Relaxed structures: Ga3N2As

In Ga3N2As, every As atom was replaced by P or Sb. Each began in the structure of Ga3N2As, and the atoms and the lattice relaxed within its symmetry.

Ga3N2P (R32), relaxed in r2SCAN+rVV10:
{"group": "R32", "cell": {"a": 5.577, "c": 25.872}, "sites": [["Ga", "9d", 0, 0.6728, 0], ["Ga", "9e", 0, 0.6683, 0.5], ["N", "3a", 0, 0, 0], ["N", "9e", 0, 0.3355, 0.5], ["P", "6c", 0, 0, 0.383]]}

Ga3N2P (R32), relaxed in rVV10:
{"group": "R32", "cell": {"a": 5.669, "c": 25.921}, "sites": [["Ga", "9d", 0, 0.6725, 0], ["Ga", "9e", 0, 0.6681, 0.5], ["N", "3a", 0, 0, 0], ["N", "9e", 0, 0.3355, 0.5], ["P", "6c", 0, 0, 0.3835]]}

Ga3N2Sb (R32), relaxed in r2SCAN+rVV10:
{"group": "R32", "cell": {"a": 5.565, "c": 30.457}, "sites": [["Ga", "9d", 0, 0.6707, 0], ["Ga", "9e", 0, 0.6667, 0.5], ["N", "3a", 0, 0, 0], ["N", "9e", 0, 0.3339, 0.5], ["Sb", "6c", 0, 0, 0.393]]}

Ga3N2Sb (R32), relaxed in rVV10:
{"group": "R32", "cell": {"a": 5.657, "c": 30.457}, "sites": [["Ga", "9d", 0, 0.67, 0], ["Ga", "9e", 0, 0.6664, 0.5], ["N", "3a", 0, 0, 0], ["N", "9e", 0, 0.3338, 0.5], ["Sb", "6c", 0, 0, 0.3946]]}

Ga3N2P (R32), held on the lattice of Ga3N2As, relaxed in r2SCAN+rVV10:
{"group": "R32", "cell": {"a": 5.573, "c": 27.343}, "sites": [["Ga", "9d", 0, 0.6722, 0], ["Ga", "9e", 0, 0.6679, 0.5], ["N", "3a", 0, 0, 0], ["N", "9e", 0, 0.3348, 0.5], ["P", "6c", 0, 0, 0.3809]]}

Ga3N2P (R32), held on the lattice of Ga3N2As, relaxed in rVV10:
{"group": "R32", "cell": {"a": 5.665, "c": 27.428}, "sites": [["Ga", "9d", 0, 0.6719, 0], ["Ga", "9e", 0, 0.6678, 0.5], ["N", "3a", 0, 0, 0], ["N", "9e", 0, 0.3347, 0.5], ["P", "6c", 0, 0, 0.3815]]}
